Relaxed structures: MoSSe

Biaxial strain was applied to MoSSe in the (0001) plane. Positive strain is tensile. Indices refer to the conventional cell of the ordered crystal (R3m). The atoms and the rest of the lattice relaxed, so that the only stress is the imposed one.

MoSSe (R3m), -1% biaxial strain in the (0001) plane, relaxed in PBE+D3(BJ):
{"group": "R3m", "cell": {"a": 3.184, "c": 18.512}, "sites": [["Mo", "3a", 0, 0, 0.0036], ["S", "3a", 0, 0, 0.7532], ["Se", "3a", 0, 0, 0.5772]]}

MoSSe (R3m), -2% biaxial strain in the (0001) plane, relaxed in PBE+D3(BJ):
{"group": "R3m", "cell": {"a": 3.152, "c": 18.619}, "sites": [["Mo", "3a", 0, 0, 0.0035], ["S", "3a", 0, 0, 0.7534], ["Se", "3a", 0, 0, 0.5771]]}

MoSSe (R3m), -3% biaxial strain in the (0001) plane, relaxed in PBE+D3(BJ):
{"group": "R3m", "cell": {"a": 3.12, "c": 18.727}, "sites": [["Mo", "3a", 0, 0, 0.9965], ["S", "3a", 0, 0, 0.2465], ["Se", "3a", 0, 0, 0.4231]]}

MoSSe (R3m), -3% biaxial strain in the (0001) plane, other dimensions held, relaxed in PBE+D3(BJ):
{"group": "R3m", "cell": {"a": 3.12, "c": 18.406}, "sites": [["Mo", "3a", 0, 0, 0.9964], ["S", "3a", 0, 0, 0.2452], ["Se", "3a", 0, 0, 0.4245]]}
